Relaxed structures: W2NbS4Se2

The amount of Cl in W2NbS4Se2 was varied, by putting it in place of one S atom (site 3 of 4) in cells of 27, 18 and 9 atoms. In each cell the atoms and the lattice relaxed.

Cl substituting for S (site 3 of 4) in W2NbS4Se2 (Cm), 8.33% Cl, relaxed in PBE+D3(BJ):
27
Lattice="6.1631 4.8838 0.1158 -6.1631 4.8838 -0.1158 -4.9305 0 8.2497" pbc="T T T"
W -0.011 0 0.018
W 0.001 3.229 0.016
W 0.001 6.538 0.016
S 1.653 1.626 0.682
S 1.615 4.884 0.703
S 1.653 8.142 0.682
S -1.404 1.619 1.14
S -1.404 8.148 1.14
Cl -1.47 4.884 1.151
Nb 0.41 1.639 2.808
Nb 0.412 4.884 2.832
Nb 0.41 8.129 2.808
S -4.058 1.616 3.395
S -4.066 4.884 3.397
S -4.058 8.152 3.395
S -7.167 4.884 3.846
S -1.019 3.255 3.964
S -1.019 6.513 3.964
W -5.352 4.884 5.433
W 0.801 3.258 5.537
W 0.801 6.51 5.537
Se -9.732 4.884 6.021
Se -3.562 3.247 6.146
Se -3.562 6.521 6.146
Se -6.864 3.251 6.632
Se -6.864 6.516 6.632
Se -0.71 4.884 6.75

Cl substituting for S (site 3 of 4) in W2NbS4Se2 (Cm), 12.5% Cl, relaxed in PBE+D3(BJ):
18
Lattice="-6.1829 1.6247 -0.1053 0.0022 6.507 -0.0005 -1.2232 -1.6265 -8.3541" pbc="T T T"
W -1.223 1.651 -8.341
W -1.224 4.857 -8.341
S -5.791 1.626 -7.76
S -5.742 4.877 -7.788
Cl -2.694 0.002 -7.204
S -2.631 3.253 -7.215
Nb -6.994 4.878 -5.666
Nb -0.812 0.001 -5.522
S -5.3 3.244 -4.95
S -5.299 6.511 -4.953
S -2.239 1.634 -4.393
S -2.243 4.873 -4.403
W -0.42 1.63 -2.811
W -0.426 4.877 -2.826
Se -4.811 1.618 -2.207
Se -4.806 4.884 -2.207
Se -1.938 3.257 -1.616
Se -1.934 6.504 -1.62

Cl substituting for S (site 3 of 4) in W2NbS4Se2 (Cm), 25% Cl, relaxed in PBE+D3(BJ):
9
Lattice="0 -3.2398 0 -6.2995 1.6199 -0.0965 -1.2353 1.6199 -8.3006" pbc="T T T"
S -5.891 1.62 -7.725
Cl -2.721 0 -7.143
Nb -0.822 0 -5.51
S -5.404 0 -4.924
S -2.255 -1.62 -4.359
W -0.422 -1.62 -2.792
Se -4.901 -1.62 -2.183
Se -1.952 0 -1.606
W -6.295 -1.62 -0.098
